Computed properties of La4N2Se3 (Pnnm)

La4N2Se3 was derived from La4N2S3 (Pnnm) by replacing S by Se.

PBE: plane-wave DFT (our DFT code), gave the structure
HSE06: hybrid DFT (VASP), at the PBE geometry
MACE-MPA-0+D3(BJ): machine-learned potential, relaxed for itself
r2SCAN+D3(BJ)-ATM: meta-GGA DFT (our DFT code), relaxed for itself

Computing times, on virtual CPUs of a shared Intel Xeon (Granite Rapids) server
Method | k-points | One run
PBE (our DFT code) | 3×1×5 | 3.5 min on 1 CPU
r2SCAN+D3(BJ)-ATM (our DFT code) | 3×1×5 | 69 s on 1 CPU
HSE06 (VASP) | 2×1×3 | not given
MACE-MPA-0+D3(BJ) | n/a | under 1 s on 1 CPU
One run is the wall time to compute the 18-atom cell from scratch, at fixed geometry with those k-points, plus any analysis of its bands, orbitals and charges, which differs between methods.

The HSE06 k-mesh misses a band edge, which was reached by a step of 0.19 eV along the PBE bands.

Property | Method and value
Band gap (eV) | PBE gives 1.14, HSE06 gives 1.93, r2SCAN+D3(BJ)-ATM gives 1.35
Formation energy (eV/atom) | PBE gives −1.835, MACE-MPA-0+D3(BJ) gives −1.941
Volume per atom (Å³) | PBE gives 26.31, MACE-MPA-0+D3(BJ) gives 24.73, r2SCAN+D3(BJ)-ATM gives 25.77
Bulk modulus (GPa) | PBE gives 56, MACE-MPA-0+D3(BJ) gives 48
Harmonic-mean electron mass (m_e) | PBE gives 1.079
Harmonic-mean hole mass (m_e) | PBE gives 1.16
Shear modulus (GPa) | PBE gives 30, MACE-MPA-0+D3(BJ) gives 26

In PBE the gap is indirect; the valence edge is mainly N p; the conduction edge is mainly La d.

At 0 K, PBE finds no imaginary vibration at the zone centre.

Orthorhombic, Pnnm (No. 58), with a = 7.196 Å, b = 15.943 Å, c = 4.127 Å
N 4g (0.120, 0.4193, 0)
Se 4g (0.305, 0.2055, 0), 2a (0, 0, 0)
La 4g (0.717, 0.1511, 0), 4g (0.208, 0.5639, 0)

La has 2 N at 2.37 to 2.45 and 4 Se at 3.06 to 3.15 Å.